Relaxed structures: Te

Biaxial strain was applied to pure Te in the (11-20) plane. Positive strain is tensile. The atoms and the rest of the lattice relaxed, so that the only stress is the imposed one.

Te (P3121), -1.5% biaxial strain in the (11-20) plane, relaxed in PBE+D3(BJ) (ABINIT):
{"group": "C2", "cell": {"a": 7.345, "b": 4.361, "c": 5.871, "beta": 90.0}, "sites": [["Te", "2a", 0, 0.7111, 0], ["Te", "4c", 0.1479, 0.1444, 0.3327]]}

Te (P3121), -0.75% biaxial strain in the (11-20) plane, relaxed in PBE+D3(BJ) (ABINIT):
{"group": "C2", "cell": {"a": 7.401, "b": 4.332, "c": 5.916, "beta": 90.0}, "sites": [["Te", "2a", 0, 0.711, 0], ["Te", "4c", 0.1462, 0.1445, 0.333]]}

Te (P3121), +0.75% biaxial strain in the (11-20) plane, relaxed in PBE+D3(BJ) (ABINIT):
{"group": "C2", "cell": {"a": 7.513, "b": 4.28, "c": 6.006, "beta": 90.0}, "sites": [["Te", "2a", 0, 0.7111, 0], ["Te", "4c", 0.1426, 0.1445, 0.3336]]}

Te (P3121), +1.5% biaxial strain in the (11-20) plane, relaxed in PBE+D3(BJ) (ABINIT):
{"group": "C2", "cell": {"a": 7.569, "b": 4.256, "c": 6.05, "beta": 90.0}, "sites": [["Te", "2a", 0, 0.711, 0], ["Te", "4c", 0.1405, 0.1445, 0.3339]]}

Te (P3121), +1.5% biaxial strain in the (11-20) plane, other dimensions held, relaxed in PBE+D3(BJ) (ABINIT):
{"group": "C2", "cell": {"a": 7.569, "b": 4.305, "c": 6.05, "beta": 90.0}, "sites": [["Te", "2a", 0, 0.7148, 0], ["Te", "4c", 0.1404, 0.1426, 0.3337]]}
